Ga2AlInN2As2 (P3m1)

Ga2AlInN2As2 was modelled from GaAlNAs (P3m1; itself made from GaN by substitution) by making a 1 + 1 superlattice of Al and In (0001) planes (on the ordered crystal's own axes).

PBE: plane-wave DFT (VASP), gave the structure
PET-OMat-S: machine-learned potential, relaxed for itself

Computing times, on virtual CPUs of a shared server
Method | k-points | One run
PBE (VASP) | 11×11×3 | 2.9 min on 2 CPUs
r2SCAN (VASP) | 11×11×3 | 5.3 min on 6 CPUs
PET-OMat-S | n/a | under 1 s on 1 CPU
One run is the wall time to compute the 8-atom cell from scratch, at fixed geometry with those k-points, plus any analysis of its bands, orbitals and charges, which differs between methods.

The density of states is a broadened average over interpolated bands, and can be 20% or more from the value at the Fermi level itself.

Property | PBE | PET-OMat-S
Formation energy (eV/atom) | −0.004 | −0.039
Volume per atom (Å³) | 18.40 | 18.27
Bulk modulus (GPa) | n/a | 76
Density of states within 0.4 eV of E_F (states/eV per atom) | 0.21 | n/a

It has no band gap in PBE.

At 0 K, PET-OMat-S finds no imaginary vibration in a supercell of 32 atoms.

The crystal is trigonal (P3m1). Its primitive cell in JSON:
{"lattice_angstrom": [[3.6706, 0.0, 0.0], [-1.8353, 3.1788, 0.0], [0.0, 0.0, 12.6171]], "species": ["N", "N", "In", "Al", "Ga", "Ga", "As", "As"], "fractional": [[0.6667, 0.3333, 0.2021], [0.6667, 0.3333, 0.6767], [0.6667, 0.3333, 0.0305], [0.6667, 0.3333, 0.5258], [0.0, 0.0, 0.2444], [0.0, 0.0, 0.7142], [0.0, 0.0, 0.4412], [0.0, 0.0, 0.9151]]}